Relaxed structures: Ga4P2AsSb

In Ga4P2AsSb, a fraction x of the Ga atoms was replaced by Al. Every composition used one cell of 8 atoms with 4 of these sites, and the atoms and the lattice relaxed.

Ga4P2AsSb (Pmm2), relaxed in HSE06 (our DFT code):
{"group": "Pmm2", "cell": {"a": 4.018, "b": 8.044, "c": 5.685}, "sites": [["As", "1c", 0.5, 0, 0.9993], ["Ga", "1a", 0, 0, 0.2501], ["Ga", "1b", 0, 0.5, 0.2853], ["Ga", "2h", 0.5, 0.2373, 0.7328], ["P", "2g", 0, 0.2423, 0.4997], ["Sb", "1d", 0.5, 0.5, 0.0002]]}

Ga4P2AsSb (Pmm2), relaxed in r2SCAN (our DFT code):
{"group": "Pmm2", "cell": {"a": 4.01, "b": 8.028, "c": 5.673}, "sites": [["As", "1c", 0.5, 0, 0.9992], ["Ga", "1a", 0, 0, 0.2499], ["Ga", "1b", 0, 0.5, 0.2857], ["Ga", "2h", 0.5, 0.237, 0.7328], ["P", "2g", 0, 0.2422, 0.4997], ["Sb", "1d", 0.5, 0.5, 0.0002]]}

Ga4P2AsSb (Pmm2), relaxed in PBEsol+D3(BJ)-ATM+SOC (our DFT code):
{"group": "Pmm2", "cell": {"a": 3.964, "b": 7.939, "c": 5.606}, "sites": [["As", "1c", 0.5, 0, 0.9998], ["Ga", "1a", 0, 0, 0.2501], ["Ga", "1b", 0, 0.5, 0.287], ["Ga", "2h", 0.5, 0.2369, 0.732], ["P", "2g", 0, 0.242, 0.4997], ["Sb", "1d", 0.5, 0.5, 0.9997]]}

Ga4P2AsSb (Pmm2), relaxed in SCAN (VASP):
{"group": "Pmm2", "cell": {"a": 3.998, "b": 8.036, "c": 5.663}, "sites": [["As", "1c", 0.5, 0, 0.0004], ["Ga", "1a", 0, 0, 0.2524], ["Ga", "1b", 0, 0.5, 0.2845], ["Ga", "2h", 0.5, 0.2355, 0.7332], ["P", "2g", 0, 0.2427, 0.4991], ["Sb", "1d", 0.5, 0.5, 0.998]]}

Ga4P2AsSb (Pmm2), relaxed in HISS (our DFT code):
{"group": "Pmm2", "cell": {"a": 3.988, "b": 7.981, "c": 5.654}, "sites": [["As", "1c", 0.5, 0, 0.9992], ["Ga", "1a", 0, 0, 0.2499], ["Ga", "1b", 0, 0.5, 0.2852], ["Ga", "2h", 0.5, 0.2373, 0.7329], ["P", "2g", 0, 0.2422, 0.4998], ["Sb", "1d", 0.5, 0.5, 0.0003]]}

Ga4P2AsSb (Pmm2), relaxed in LDA (CP2K):
{"group": "Pmm2", "cell": {"a": 3.973, "b": 7.952, "c": 5.615}, "sites": [["As", "1c", 0.5, 0, 0.9995], ["Ga", "1a", 0, 0, 0.2506], ["Ga", "1b", 0, 0.5, 0.285], ["Ga", "2h", 0.5, 0.2374, 0.7327], ["P", "2g", 0, 0.2425, 0.4997], ["Sb", "1d", 0.5, 0.5, 0]]}

AlGa3P2AsSb (Pmm2), relaxed in HSE06 (our DFT code):
{"group": "Pmm2", "cell": {"a": 4.019, "b": 8.046, "c": 5.685}, "sites": [["Al", "1a", 0, 0, 0.2503], ["As", "1c", 0.5, 0, 0.0003], ["Ga", "1b", 0, 0.5, 0.2852], ["Ga", "2h", 0.5, 0.2372, 0.7329], ["P", "2g", 0, 0.2423, 0.499], ["Sb", "1d", 0.5, 0.5, 0.0002]]}

AlGa3P2AsSb (Pmm2), relaxed in r2SCAN (our DFT code):
{"group": "Pmm2", "cell": {"a": 4.013, "b": 8.035, "c": 5.677}, "sites": [["Al", "1a", 0, 0, 0.2497], ["As", "1c", 0.5, 0, 0.9997], ["Ga", "1b", 0, 0.5, 0.2858], ["Ga", "2h", 0.5, 0.2373, 0.7329], ["P", "2g", 0, 0.2424, 0.4992], ["Sb", "1d", 0.5, 0.5, 0.0006]]}

AlGa3P2AsSb (Pmm2), relaxed in PBEsol+D3(BJ)-ATM+SOC (our DFT code):
{"group": "Pmm2", "cell": {"a": 3.97, "b": 7.95, "c": 5.613}, "sites": [["Al", "1a", 0, 0, 0.2501], ["As", "1c", 0.5, 0, 0.9995], ["Ga", "1b", 0, 0.5, 0.287], ["Ga", "2h", 0.5, 0.2373, 0.7322], ["P", "2g", 0, 0.2427, 0.4994], ["Sb", "1d", 0.5, 0.5, 0.0002]]}

AlGa3P2AsSb (Pmm2), relaxed in SCAN (VASP):
{"group": "Pmm2", "cell": {"a": 4.004, "b": 8.037, "c": 5.663}, "sites": [["Al", "1a", 0, 0, 0.2509], ["As", "1c", 0.5, 0, 0.0013], ["Ga", "1b", 0, 0.5, 0.2854], ["Ga", "2h", 0.5, 0.2354, 0.7336], ["P", "2g", 0, 0.2424, 0.4982], ["Sb", "1d", 0.5, 0.5, 0.9988]]}

AlGa3P2AsSb (Pmm2), relaxed in HISS (our DFT code):
{"group": "Pmm2", "cell": {"a": 3.993, "b": 7.99, "c": 5.659}, "sites": [["Al", "1a", 0, 0, 0.2498], ["As", "1c", 0.5, 0, 0.9988], ["Ga", "1b", 0, 0.5, 0.2854], ["Ga", "2h", 0.5, 0.2376, 0.7331], ["P", "2g", 0, 0.2428, 0.4996], ["Sb", "1d", 0.5, 0.5, 0.0008]]}

Al2Ga2P2AsSb (Pmm2), relaxed in PBEsol (VASP):
{"group": "Pmm2", "cell": {"a": 4.011, "b": 8.043, "c": 5.669}, "sites": [["Al", "1a", 0, 0, 0.25], ["Al", "1b", 0, 0.5, 0.2895], ["As", "1c", 0.5, 0, 0.9994], ["Ga", "2h", 0.5, 0.2367, 0.7324], ["P", "2g", 0, 0.2414, 0.4992], ["Sb", "1d", 0.5, 0.5, 0.998]]}

Al2Ga2P2AsSb (Pmm2), relaxed in PBEsol+D3(BJ)-ATM+SOC (our DFT code):
{"group": "Pmm2", "cell": {"a": 3.975, "b": 7.975, "c": 5.618}, "sites": [["Al", "1a", 0, 0, 0.2497], ["Al", "1b", 0, 0.5, 0.2897], ["As", "1c", 0.5, 0, 0.9997], ["Ga", "2h", 0.5, 0.2366, 0.7323], ["P", "2g", 0, 0.2412, 0.4992], ["Sb", "1d", 0.5, 0.5, 0.998]]}

Al2Ga2P2AsSb (Pmm2), relaxed in SCAN (VASP):
{"group": "Pmm2", "cell": {"a": 4.013, "b": 8.044, "c": 5.671}, "sites": [["Al", "1a", 0, 0, 0.2509], ["Al", "1b", 0, 0.5, 0.2874], ["As", "1c", 0.5, 0, 0.0016], ["Ga", "2h", 0.5, 0.2351, 0.7338], ["P", "2g", 0, 0.2417, 0.4977], ["Sb", "1d", 0.5, 0.5, 0.997]]}

Al2Ga2P2AsSb (Pmm2), relaxed in HISS (our DFT code):
{"group": "Pmm2", "cell": {"a": 3.997, "b": 8.011, "c": 5.665}, "sites": [["Al", "1a", 0, 0, 0.2496], ["Al", "1b", 0, 0.5, 0.2877], ["As", "1c", 0.5, 0, 0.999], ["Ga", "2h", 0.5, 0.237, 0.7332], ["P", "2g", 0, 0.2415, 0.4993], ["Sb", "1d", 0.5, 0.5, 0.9985]]}

Al2Ga2P2AsSb (Pmm2), relaxed in LDA (CP2K):
{"group": "Pmm2", "cell": {"a": 3.981, "b": 7.979, "c": 5.622}, "sites": [["Al", "1a", 0, 0, 0.25], ["Al", "1b", 0, 0.5, 0.2872], ["As", "1c", 0.5, 0, 0.0002], ["Ga", "2h", 0.5, 0.2371, 0.733], ["P", "2g", 0, 0.2418, 0.4988], ["Sb", "1d", 0.5, 0.5, 0.9991]]}

Al3GaP2AsSb (Pmm2), relaxed in PBEsol (VASP):
{"group": "Pmm2", "cell": {"a": 4.02, "b": 8.056, "c": 5.677}, "sites": [["Al", "1b", 0, 0.5, 0.2893], ["Al", "2h", 0.5, 0.2353, 0.7311], ["As", "1c", 0.5, 0, 0.0008], ["Ga", "1a", 0, 0, 0.2495], ["P", "2g", 0, 0.2404, 0.4999], ["Sb", "1d", 0.5, 0.5, 0.9984]]}

Al3GaP2AsSb (Pmm2), relaxed in r2SCAN (our DFT code):
{"group": "Pmm2", "cell": {"a": 4.025, "b": 8.064, "c": 5.689}, "sites": [["Al", "1b", 0, 0.5, 0.2876], ["Al", "2h", 0.5, 0.2356, 0.732], ["As", "1c", 0.5, 0, 0.9999], ["Ga", "1a", 0, 0, 0.2493], ["P", "2g", 0, 0.241, 0.5002], ["Sb", "1d", 0.5, 0.5, 0.9988]]}

Al3GaP2AsSb (Pmm2), relaxed in PBEsol+D3(BJ)-ATM+SOC (our DFT code):
{"group": "Pmm2", "cell": {"a": 3.984, "b": 7.985, "c": 5.626}, "sites": [["Al", "1b", 0, 0.5, 0.2894], ["Al", "2h", 0.5, 0.2353, 0.7313], ["As", "1c", 0.5, 0, 0.001], ["Ga", "1a", 0, 0, 0.2492], ["P", "2g", 0, 0.2403, 0.4998], ["Sb", "1d", 0.5, 0.5, 0.9982]]}

Al3GaP2AsSb (Pmm2), relaxed in SCAN (VASP):
{"group": "Pmm2", "cell": {"a": 4.02, "b": 8.061, "c": 5.678}, "sites": [["Al", "1b", 0, 0.5, 0.2892], ["Al", "2h", 0.5, 0.236, 0.7315], ["As", "1c", 0.5, 0, 0.9986], ["Ga", "1a", 0, 0, 0.2479], ["P", "2g", 0, 0.2413, 0.5009], ["Sb", "1d", 0.5, 0.5, 0.9996]]}

Al3GaP2AsSb (Pmm2), relaxed in HISS (our DFT code):
{"group": "Pmm2", "cell": {"a": 4.005, "b": 8.022, "c": 5.672}, "sites": [["Al", "1b", 0, 0.5, 0.2872], ["Al", "2h", 0.5, 0.2358, 0.7321], ["As", "1c", 0.5, 0, 0.0004], ["Ga", "1a", 0, 0, 0.2493], ["P", "2g", 0, 0.2409, 0.4999], ["Sb", "1d", 0.5, 0.5, 0.999]]}

Al4P2AsSb (Pmm2), relaxed in HSE06 (our DFT code):
{"group": "Pmm2", "cell": {"a": 4.025, "b": 8.062, "c": 5.691}, "sites": [["Al", "1a", 0, 0, 0.2498], ["Al", "1b", 0, 0.5, 0.2874], ["Al", "2h", 0.5, 0.2359, 0.7321], ["As", "1c", 0.5, 0, 0.0003], ["P", "2g", 0, 0.2413, 0.4996], ["Sb", "1d", 0.5, 0.5, 0.9991]]}

Al4P2AsSb (Pmm2), relaxed in PBEsol+D3(BJ)-ATM+SOC (our DFT code):
{"group": "Pmm2", "cell": {"a": 3.988, "b": 7.991, "c": 5.633}, "sites": [["Al", "1a", 0, 0, 0.2496], ["Al", "1b", 0, 0.5, 0.2889], ["Al", "2h", 0.5, 0.2355, 0.7315], ["As", "1c", 0.5, 0, 0.001], ["P", "2g", 0, 0.2409, 0.4995], ["Sb", "1d", 0.5, 0.5, 0.9984]]}

Al4P2AsSb (Pmm2), relaxed in SCAN (VASP):
{"group": "Pmm2", "cell": {"a": 4.02, "b": 8.053, "c": 5.685}, "sites": [["Al", "1a", 0, 0, 0.2497], ["Al", "1b", 0, 0.5, 0.2881], ["Al", "2h", 0.5, 0.2355, 0.7317], ["As", "1c", 0.5, 0, 0.0004], ["P", "2g", 0, 0.2413, 0.4997], ["Sb", "1d", 0.5, 0.5, 0.9989]]}

Al4P2AsSb (Pmm2), relaxed in HISS (our DFT code):
{"group": "Pmm2", "cell": {"a": 4.009, "b": 8.028, "c": 5.678}, "sites": [["Al", "1a", 0, 0, 0.2495], ["Al", "1b", 0, 0.5, 0.2872], ["Al", "2h", 0.5, 0.2359, 0.7323], ["As", "1c", 0.5, 0, 0.0002], ["P", "2g", 0, 0.2413, 0.4996], ["Sb", "1d", 0.5, 0.5, 0.9993]]}
